Relaxed structures: Ti2I5Br

Biaxial strain was applied to Ti2I5Br in the (001) plane. Positive strain is tensile. Indices refer to the conventional cell of the ordered crystal (Amm2). On the hexagonal axes of the simpler crystal in which Br and I aren't told apart, (001) is of the type {11-20}. The atoms and the rest of the lattice relaxed, so that the only stress is the imposed one.

Ti2I5Br (Amm2), relaxed in HSE06+D3 (VASP):
{"group": "Amm2", "cell": {"a": 6.341, "b": 12.783, "c": 7.183}, "sites": [["Br", "2b", 0.5, 0, 0.7061], ["I", "2a", 0, 0, 0.3023], ["I", "4d", 0, 0.1474, 0.8383], ["I", "4e", 0.5, 0.1583, 0.159], ["Ti", "4c", 0.2813, 0, 0.9982]]}

Ti2I5Br (Amm2), relaxed in LDA (SIESTA):
{"group": "Amm2", "cell": {"a": 6.101, "b": 11.808, "c": 6.676}, "sites": [["Br", "2b", 0.5, 0, 0.6912], ["I", "2a", 0, 0, 0.3329], ["I", "4d", 0, 0.1633, 0.822], ["I", "4e", 0.5, 0.1682, 0.1676], ["Ti", "4c", 0.256, 0, 0.998]]}

Ti2I5Br (Amm2), +1% biaxial strain in the (001) plane, relaxed in HSE06+D3 (VASP):
{"group": "Amm2", "cell": {"a": 6.405, "b": 12.903, "c": 7.146}, "sites": [["Br", "2b", 0.5, 0, 0.705], ["I", "2a", 0, 0, 0.3017], ["I", "4d", 0, 0.1455, 0.8386], ["I", "4e", 0.5, 0.1565, 0.1598], ["Ti", "4c", 0.2824, 0, 0.998]]}

Ti2I5Br (Amm2), +1% biaxial strain in the (001) plane, relaxed in rev-vdW-DF2 (VASP):
{"group": "Amm2", "cell": {"a": 6.354, "b": 12.459, "c": 6.939}, "sites": [["Br", "2b", 0.5, 0, 0.6947], ["I", "2a", 0, 0, 0.3175], ["I", "4d", 0, 0.1537, 0.8304], ["I", "4e", 0.5, 0.1633, 0.1646], ["Ti", "4c", 0.2739, 0, 0.9986]]}

Ti2I5Br (Amm2), +1% biaxial strain in the (001) plane, relaxed in r2SCAN+D3(BJ) (VASP):
{"group": "Amm2", "cell": {"a": 6.406, "b": 12.563, "c": 6.993}, "sites": [["Br", "2b", 0.5, 0, 0.6966], ["I", "2a", 0, 0, 0.3114], ["I", "4d", 0, 0.1513, 0.8334], ["I", "4e", 0.5, 0.1616, 0.1642], ["Ti", "4c", 0.2792, 0, 0.9981]]}

Ti2I5Br (Amm2), +1% biaxial strain in the (001) plane, relaxed in LDA (SIESTA):
{"group": "Amm2", "cell": {"a": 6.161, "b": 11.923, "c": 6.632}, "sites": [["Br", "2b", 0.5, 0, 0.6895], ["I", "2a", 0, 0, 0.3324], ["I", "4d", 0, 0.1616, 0.8222], ["I", "4e", 0.5, 0.1664, 0.1689], ["Ti", "4c", 0.2578, 0, 0.9976]]}

Ti2I5Br (Amm2), +2% biaxial strain in the (001) plane, relaxed in HSE06+D3 (VASP):
{"group": "Amm2", "cell": {"a": 6.469, "b": 13.031, "c": 7.123}, "sites": [["Br", "2b", 0.5, 0, 0.7044], ["I", "2a", 0, 0, 0.3008], ["I", "4d", 0, 0.1437, 0.8391], ["I", "4e", 0.5, 0.1547, 0.1601], ["Ti", "4c", 0.2833, 0, 0.9978]]}

Ti2I5Br (Amm2), +2% biaxial strain in the (001) plane, relaxed in rev-vdW-DF2 (VASP):
{"group": "Amm2", "cell": {"a": 6.417, "b": 12.583, "c": 6.909}, "sites": [["Br", "2b", 0.5, 0, 0.6935], ["I", "2a", 0, 0, 0.3162], ["I", "4d", 0, 0.1518, 0.831], ["I", "4e", 0.5, 0.1615, 0.1655], ["Ti", "4c", 0.2759, 0, 0.9983]]}

Ti2I5Br (Amm2), +2% biaxial strain in the (001) plane, relaxed in r2SCAN+D3(BJ) (VASP):
{"group": "Amm2", "cell": {"a": 6.469, "b": 12.687, "c": 6.962}, "sites": [["Br", "2b", 0.5, 0, 0.6957], ["I", "2a", 0, 0, 0.3108], ["I", "4d", 0, 0.1495, 0.8338], ["I", "4e", 0.5, 0.1598, 0.1647], ["Ti", "4c", 0.2802, 0, 0.9979]]}

Ti2I5Br (Amm2), +2% biaxial strain in the (001) plane, relaxed in LDA (SIESTA):
{"group": "Amm2", "cell": {"a": 6.222, "b": 12.041, "c": 6.592}, "sites": [["Br", "2b", 0.5, 0, 0.688], ["I", "2a", 0, 0, 0.3317], ["I", "4d", 0, 0.1598, 0.8226], ["I", "4e", 0.5, 0.1647, 0.1699], ["Ti", "4c", 0.2596, 0, 0.9973]]}

Ti2I5Br (Amm2), +3% biaxial strain in the (001) plane, relaxed in HSE06+D3 (VASP):
{"group": "Amm2", "cell": {"a": 6.532, "b": 13.159, "c": 7.095}, "sites": [["Br", "2b", 0.5, 0, 0.7037], ["I", "2a", 0, 0, 0.3002], ["I", "4d", 0, 0.1418, 0.8396], ["I", "4e", 0.5, 0.153, 0.1604], ["Ti", "4c", 0.2842, 0, 0.9977]]}

Ti2I5Br (Amm2), +3% biaxial strain in the (001) plane, relaxed in rev-vdW-DF2 (VASP):
{"group": "Amm2", "cell": {"a": 6.48, "b": 12.706, "c": 6.878}, "sites": [["Br", "2b", 0.5, 0, 0.6923], ["I", "2a", 0, 0, 0.3152], ["I", "4d", 0, 0.1499, 0.8316], ["I", "4e", 0.5, 0.1598, 0.1662], ["Ti", "4c", 0.2777, 0, 0.9981]]}

Ti2I5Br (Amm2), +3% biaxial strain in the (001) plane, relaxed in r2SCAN+D3(BJ) (VASP):
{"group": "Amm2", "cell": {"a": 6.533, "b": 12.812, "c": 6.935}, "sites": [["Br", "2b", 0.5, 0, 0.6951], ["I", "2a", 0, 0, 0.3101], ["I", "4d", 0, 0.1477, 0.8342], ["I", "4e", 0.5, 0.1581, 0.1651], ["Ti", "4c", 0.2811, 0, 0.9978]]}

Ti2I5Br (Amm2), +3% biaxial strain in the (001) plane, relaxed in LDA (SIESTA):
{"group": "Amm2", "cell": {"a": 6.283, "b": 12.159, "c": 6.557}, "sites": [["Br", "2b", 0.5, 0, 0.6866], ["I", "2a", 0, 0, 0.3308], ["I", "4d", 0, 0.1579, 0.8232], ["I", "4e", 0.5, 0.163, 0.1706], ["Ti", "4c", 0.2617, 0, 0.9971]]}

Ti2I5Br (Amm2), +3% biaxial strain in the (001) plane, other dimensions held, relaxed in HSE06+D3 (VASP):
{"group": "Amm2", "cell": {"a": 6.532, "b": 13.159, "c": 7.185}, "sites": [["Br", "2b", 0.5, 0, 0.7071], ["I", "2a", 0, 0, 0.2971], ["I", "4d", 0, 0.1418, 0.8413], ["I", "4e", 0.5, 0.1529, 0.1585], ["Ti", "4c", 0.2842, 0, 0.9978]]}

Ti2I5Br (Amm2), +3% biaxial strain in the (001) plane, other dimensions held, relaxed in rev-vdW-DF2 (VASP):
{"group": "Amm2", "cell": {"a": 6.48, "b": 12.706, "c": 6.974}, "sites": [["Br", "2b", 0.5, 0, 0.6965], ["I", "2a", 0, 0, 0.312], ["I", "4d", 0, 0.1496, 0.8332], ["I", "4e", 0.5, 0.1599, 0.1639], ["Ti", "4c", 0.2778, 0, 0.9983]]}

Ti2I5Br (Amm2), +3% biaxial strain in the (001) plane, other dimensions held, relaxed in r2SCAN+D3(BJ) (VASP):
{"group": "Amm2", "cell": {"a": 6.533, "b": 12.812, "c": 7.028}, "sites": [["Br", "2b", 0.5, 0, 0.699], ["I", "2a", 0, 0, 0.3071], ["I", "4d", 0, 0.1475, 0.8358], ["I", "4e", 0.5, 0.1582, 0.1629], ["Ti", "4c", 0.2811, 0, 0.9979]]}

Ti2I5Br (Amm2), +3% biaxial strain in the (001) plane, other dimensions held, relaxed in LDA (SIESTA):
{"group": "Amm2", "cell": {"a": 6.283, "b": 12.159, "c": 6.677}, "sites": [["Br", "2b", 0.5, 0, 0.6928], ["I", "2a", 0, 0, 0.3273], ["I", "4d", 0, 0.1573, 0.8245], ["I", "4e", 0.5, 0.1633, 0.1673], ["Ti", "4c", 0.2613, 0, 0.9979]]}
